Crystal record: CaAl2Ga2 (P-3m1)

CaAl2Ga2 was modelled from CaAl2Si2 (P-3m1) by replacing Si by Ga.

How was it computed?
Structure relaxed by PBEsol in a DFT program. Relaxed separately: the machine-learned potential PET-OMAD-S.

Computing times, on virtual CPUs of a shared Intel Xeon (Granite Rapids) server
Method | k-points | One run
PBEsol | 11×11×6 | 13 s on 1 CPU
r2SCAN | 11×11×6 | 26 s on 1 CPU
PET-OMAD-S | n/a | under 1 s on 1 CPU
One run is the wall time to compute the 5-atom cell from scratch, at fixed geometry with those k-points, plus any analysis of its bands, orbitals and charges, which differs between methods.

PBEsol: This metal's shear constants change too much with the k-mesh or smearing to give. The plasma energy is the unscreened one, from the bands' slopes on the Fermi surface, which was sampled on a fine grid of its own, and not on the k-mesh. It is not the plasmon's energy, which is shifted by transitions between bands. Among metals that have been measured, Drude fits to optical data mostly come within 10% of such values for simple and noble metals. They are up to about 40% lower for transition metals and their compounds, and lower still for strongly correlated ones. The mean over directions is a root mean square. The resistivity is only the part that phonons cause in a perfect, ordered crystal, by the Boltzmann equation with harmonic phonons and no thermal expansion. In tests, half of 39 compounds measured 1.2 to 2 times PBEsol's, in part from their defects. A third measured more, carbides often several times as much, and a few somewhat less. The mean over directions is the inverse of the mean conductivity, and is near a polycrystal's value.

What does the calculation predict?
Formation energy (eV/atom): PBEsol gives −0.178, PET-OMAD-S gives −0.179
Volume per atom (Å³): PBEsol gives 21.90, PET-OMAD-S gives 21.77
Resistivity from phonons at 300 K (mean over directions), in μΩ cm: PBEsol gives 25.7
Drude plasma energy (mean over directions), in eV: PBEsol gives 5.08

It has no band gap in PBEsol, and the states at the Fermi level are mainly Ga p.

What is known of its stability?
At 0 K, PBEsol finds no imaginary vibration in a supercell of 90 atoms.

Where are the atoms?
data_CaAl2Ga2
_symmetry_space_group_name_H-M 'P-3m1'
_symmetry_Int_Tables_number 164
_cell_length_a 4.124
_cell_length_b 4.124
_cell_length_c 7.435
_cell_angle_alpha 90
_cell_angle_beta 90
_cell_angle_gamma 120
loop_
_atom_site_label
_atom_site_fract_x
_atom_site_fract_y
_atom_site_fract_z
Al1 0.6667 0.3333 0.393
Ga1 0.3333 0.6667 0.2554
Ca1 0 0 0